Relaxed structures: SrGa2Al2

In SrGa2Al2, every Sr atom was replaced by Ca or Ba. Each began in the structure of SrGa2Al2, and the atoms and the lattice relaxed within its symmetry.

CaGa2Al2 (C2/m), held on the lattice of SrGa2Al2, relaxed in PBEsol (GPAW):
{"group": "C2/m", "cell": {"a": 11.85, "b": 4.416, "c": 8.844, "beta": 112.44}, "sites": [["Al", "4i", 0.1159, 0.5, 0.0692], ["Al", "4i", 0.2482, 0.5, 0.8852], ["Ca", "4i", 0.0008, 0, 0.254], ["Ga", "4i", 0.1149, 0.5, 0.5675], ["Ga", "4i", 0.2486, 0, 0.6165]]}
